Relaxed structures: TaWS2Se2

The amount of As in TaWS2Se2 was varied, by putting it in place of one S atom in cells of 24 and 12 atoms. In each cell the atoms and the lattice relaxed.

As substituting for S in TaWS2Se2 (P-6m2), 12.5% As, relaxed in PBE+D3(BJ) (VASP):
{"group": "P3m1", "cell": {"a": 6.59, "c": 12.34}, "sites": [["As", "1a", 0, 0, 0.6443], ["S", "1a", 0, 0, 0.3703], ["S", "3d", 0.001, 0.5005, 0.6249], ["S", "3d", 0.0011, 0.5005, 0.3716], ["Se", "1c", "2/3", "1/3", 0.1362], ["Se", "1c", "2/3", "1/3", 0.8637], ["Se", "3d", 0.1662, 0.3324, 0.864], ["Se", "3d", 0.1668, 0.3336, 0.1363], ["Ta", "1c", "2/3", "1/3", 0.4985], ["Ta", "3d", 0.1642, 0.3284, 0.4986], ["W", "1a", 0, 0, 0.0005], ["W", "3d", 0.5001, 0.0003, 0]]}

As substituting for S in TaWS2Se2 (P-6m2), 25% As, relaxed in PBE+D3(BJ) (VASP):
12
Lattice="3.2511 0 0 -1.6256 2.8156 0 0 0 25.3023" pbc="T T T"
Se 1.626 0.939 1.599
S 0 1.877 4.508
Ta 1.626 0.939 6.071
As 0 1.877 8.134
Se 1.626 0.939 11.106
W 0 1.877 12.806
Se 1.626 0.939 14.505
S 0 1.877 17.424
Ta 1.626 0.939 19.007
S 0 1.877 20.589
Se 1.626 0.939 23.507
W 0 1.877 25.207
